Crystal record: RbNbS2 (P-6m2)

RbNbS2 was modelled from KNbS2 (P-6m2) by replacing K by Rb.

How was it computed?
VASP relaxed the cell in r2SCAN, with PBE PAW potentials (S, Rb_sv, Nb_sv), a 450 eV cutoff, Gaussian smearing of 0.02 eV. That geometry also served for G0W0@HSE06 (VASP).

Computing times, on virtual CPUs of a shared Intel Xeon server
Method | k-points | One run
r2SCAN (VASP) | 9×9×4 | not given
SCAN (GPAW) | 9×9×4 | 1.9 min on 2 CPUs
MGGAC (VASP) | 9×9×4 | not given
HSE06 (Quantum ESPRESSO) | 5×5×2 | not given
HSE03 (VASP) | 5×5×2 | not given
G0W0@HSE06 (VASP) | 6×6×2 | not given
RPA@r2SCAN (VASP) | n/a | not given
One run is the wall time to compute the 4-atom cell from scratch, at fixed geometry with those k-points, plus any analysis of its bands, orbitals and charges, which differs between methods. Semilocal runs correct the energies, forces and stresses of HSE03 (VASP) for a coarse k-mesh, and a single run's time leaves them out. The RPA's time for a cell covers about twenty starts of its program, on the primitive cell and several k-meshes, which count as one run.

The G0W0@HSE06 gap is rough, as its basis and k-mesh aren't fully converged. The formation energy's elemental references include the S8 molecule. A mobility here is the drift mobility that phonons alone allow, with no impurities, defects or alloy disorder; a Hall mobility can be 0.6 to 2 times that. It is from the Boltzmann equation at the r2SCAN geometry, with bands fitted to a separate HSE06 run and spin–orbit coupling added. The phonons and couplings are PBEsol's, as the program for them takes no meta-GGA. The phonons are adjusted to match the speeds of sound and zone-centre vibrations of r2SCAN (VASP), and PBEsol's permittivity is lowered by a rule tuned to measured ones. In tests with r2SCAN the mobility was 0.7 to 1.2 times the highest measured one for the purest crystals (Si, Ge, GaAs and InP). Across 33 crystals this ratio was typically 1.3, as it was with PBEsol, and between 0.8 and 5 in four cases out of five. A change of under about 10% can be numerical.

Where are the atoms?
data_RbNbS2
_symmetry_space_group_name_H-M 'P-6m2'
_symmetry_Int_Tables_number 187
_cell_length_a 3.483
_cell_length_b 3.483
_cell_length_c 8.067
_cell_angle_alpha 90
_cell_angle_beta 90
_cell_angle_gamma 120
loop_
_atom_site_label
_atom_site_fract_x
_atom_site_fract_y
_atom_site_fract_z
S1 0 0 0.3107
Rb1 0.6667 0.3333 0
Nb1 0.6667 0.3333 0.5

What is known of its stability?
At 0 K, r2SCAN finds no imaginary vibration at the zone centre. The RPA's numerical error is about 5 meV per atom in a crystal with a clear gap and 15 in one without, or at times three times that, so it doesn't resolve smaller differences. In RPA@r2SCAN (VASP), at the r2SCAN geometry, this crystal's formation energy from the elements is −1.391 eV/atom.

What does the calculation predict?
Method | Band gap (eV) | Formation energy (eV/atom) | Volume per atom (Å³) | Electron mobility at 300 K (mean over directions), in cm²/(V s)
r2SCAN | 0.88 | −1.343 | 21.19 | 94.3
G0W0@HSE06 | 1.33 | n/a | n/a | n/a

In r2SCAN the gap is indirect; the valence edge is mainly Nb d. QSGW in the program VASP has no result, as its cycles of GW didn't settle.